Ca2Pd2Li (Immm)

This crystal was built from Ca2Pd2Cd (Immm) by replacing Cd by Li.

How was it computed?
The DFT code relaxed the cell in r2SCAN, with the DFT code's soft PAW datasets, plane waves to 500 eV, Gaussian smearing of 0.1 eV. A copy was also relaxed with the hybrid HSE06.

Computing times, on virtual CPUs of a shared AMD EPYC server
Method | k-points | One run
r2SCAN | 10×10×10 | 85 s on 1 CPU
r2SCAN+D3(BJ)-ATM | 10×10×10 | 1.8 min on 1 CPU
HISS | 8×8×8 | 49 s on 6 CPUs
HSE06 | 8×8×8 | 67 s on 6 CPUs
One run is the wall time to compute the 5-atom cell from scratch, at fixed geometry with those k-points, plus any analysis of its bands, orbitals and charges, which differs between methods.

The plasma energy is the unscreened one, from the bands' slopes on the Fermi surface, which was sampled on a fine grid of its own, and not on the k-mesh. It is not the plasmon's energy, which is shifted by transitions between bands. Among metals that have been measured, Drude fits to optical data mostly come within 10% of such values for simple and noble metals. They are up to about 40% lower for transition metals and their compounds, and lower still for strongly correlated ones. The mean over directions is a root mean square. The resistivity is only the part that phonons cause in a perfect, ordered crystal, by the Boltzmann equation with harmonic phonons and no thermal expansion. In tests, half of 74 compounds measured 1.1 to 2 times r2SCAN's value, or 1.2 to 2.1 times PBEsol's, in part from their defects. A quarter measured more, carbides often several times as much, and a few about a third less than was computed. The mean over directions is the inverse of the mean conductivity, and is near a polycrystal's value. HSE06 tends to make a metal's bands too wide and its moments too large, so a GGA is often nearer to measurement.

Where are the atoms?
The crystal is orthorhombic, Immm (No. 71), with a = 4.239 Å, b = 5.790 Å, c = 8.730 Å. Its sites are Ca 4i (0, 0, 0.301); Pd 4g (0, 0.259, 0); Li 2b (1/2, 0, 0).

What is known of its stability?
At 0 K, r2SCAN finds no imaginary vibration in a supercell of 320 atoms.

What does the calculation predict?
Property | Method and value
Formation energy (eV/atom) | r2SCAN gives −0.604, HSE06 gives −0.683
Volume per atom (Å³) | r2SCAN gives 21.43, HSE06 gives 21.87
Resistivity from phonons at 300 K (mean over directions), in μΩ cm | r2SCAN gives 6.71
Drude plasma energy (mean over directions), in eV | r2SCAN gives 5.03

It has no band gap in r2SCAN. It has none in HISS or HSE06 either.